Computed properties of SrMgOS (R3m)

The starting structure is that of MgS (Fm-3m), with half of the S replaced by O and half of the Mg replaced by Sr in one ordered arrangement.

Quantum ESPRESSO relaxed the cell in PBEsol, with GBRV 1.5 ultrasoft PBEsol pseudopotentials, cutoffs of 40 Ry for the orbitals and 320 Ry for the density, and Gaussian smearing of 0.02 eV. That geometry also served for the hybrid HSE06@PBE (GPAW). A copy was also relaxed with the machine-learned potential MACE-MPA-0.

Computing times, on virtual CPUs of a shared server
Method | k-points | One run
PBEsol (Quantum ESPRESSO) | 8×8×8 | 71 s on 1 CPU
revTPSS (VASP) | 8×8×8 | not given
HSE06@PBE (GPAW) | 5×5×5 | not given
MACE-MPA-0 | n/a | under 1 s on 1 CPU
One run is the wall time to compute the 4-atom cell from scratch, at fixed geometry with those k-points, plus any analysis of its bands, orbitals and charges, which differs between methods.

A machine-learned potential finds that this structure, once disturbed, distorts and gains at least 186 meV per atom. The formation energy's elemental references include the S8 molecule.

The crystal is trigonal, R3m (No. 160, hexagonal axes), with a = 3.663 Å, c = 17.896 Å. Its sites are O 3a (0, 0, 0.7457); Mg 3a (0, 0, 0.0053); S 3a (0, 0, 0.2643); Sr 3a (0, 0, 0.4848). Sr has 3 O at 2.48 Å; Mg has 3 O at 2.49 and 3 S at 2.50 Å.

Property | Method and value
Band gap (eV) | PBEsol gives 2.24, HSE06@PBE gives 3.42
Formation energy (eV/atom) | PBEsol gives −2.083, MACE-MPA-0 gives −2.078
Volume per atom (Å³) | PBEsol gives 17.33, MACE-MPA-0 gives 17.69
Harmonic-mean electron mass (m_e) | PBEsol gives 0.304
Harmonic-mean hole mass (m_e) | PBEsol gives 0.62

In PBEsol the gap is direct; the valence edge is mainly S p.

At 0 K, MACE-MPA-0 finds it unstable against strain.